Orthorhombic Be2TeSe from first principles

Be2TeSe was derived from BeSe (P42/mnm) by replacing 50% of the Se by Te in an ordered pattern.

We optimised the atoms and lattice with plane-wave r2SCAN in our DFT code, keeping the symmetry. We then ran G0W0@HSE06 (VASP) on the result. For comparison we relaxed it with PBEsol (our DFT code).

Computing times, on virtual CPUs of a shared AMD EPYC server
Method | k-points | One run
r2SCAN (our DFT code) | 4×4×7 | 25 s on 1 CPU
PBEsol (our DFT code) | 4×4×7 | 19 s on 1 CPU
r2SCAN+D3(BJ) (our DFT code) | 4×4×7 | 18 s on 1 CPU
PBE0 (VASP) | 2×2×4 | not given
HSE06 (VASP) | 2×2×4 | not given
G0W0@HSE06 (VASP) | 2×2×4 | not given
One run is the wall time to compute the 8-atom cell from scratch, at fixed geometry with those k-points, plus any analysis of its bands, orbitals and charges, which differs between methods.

The G0W0@HSE06 gap is rough, as its basis and k-mesh aren't fully converged. Spin-orbit coupling is left out of the properties listed below, though the crystal holds Te.

Property | Method and value
Band gap (eV) | r2SCAN gives 2.72, G0W0@HSE06 gives 3.68, PBEsol gives 2.21
Formation energy (eV/atom) | r2SCAN gives −0.615, PBEsol gives −0.493
Volume per atom (Å³) | r2SCAN gives 20.77, PBEsol gives 20.30
Mean static permittivity | r2SCAN gives 7.8, PBEsol gives 8.1

In r2SCAN the gap is indirect; the valence edge is mainly Te p and Se p; the conduction edge is mainly Be p.

At 0 K, r2SCAN finds no imaginary vibration at the zone centre. Its r2SCAN energy of mixing from BeSe and BeTe in the P42/mnm structure is +22 meV/atom.

The crystal is orthorhombic (Cmmm). Its primitive cell in JSON:
{"lattice_angstrom": [[6.5761, -0.1696, 0.0], [-0.1696, 6.5761, 0.0], [0.0, 0.0, 3.8455]], "species": ["Be", "Be", "Be", "Be", "Te", "Te", "Se", "Se"], "fractional": [[0.1827, 0.1827, 0.0], [0.8173, 0.8173, 0.0], [0.3443, 0.6557, 0.5], [0.6557, 0.3443, 0.5], [0.1936, 0.8064, 0.0], [0.8064, 0.1936, 0.0], [0.6875, 0.6875, 0.5], [0.3125, 0.3125, 0.5]]}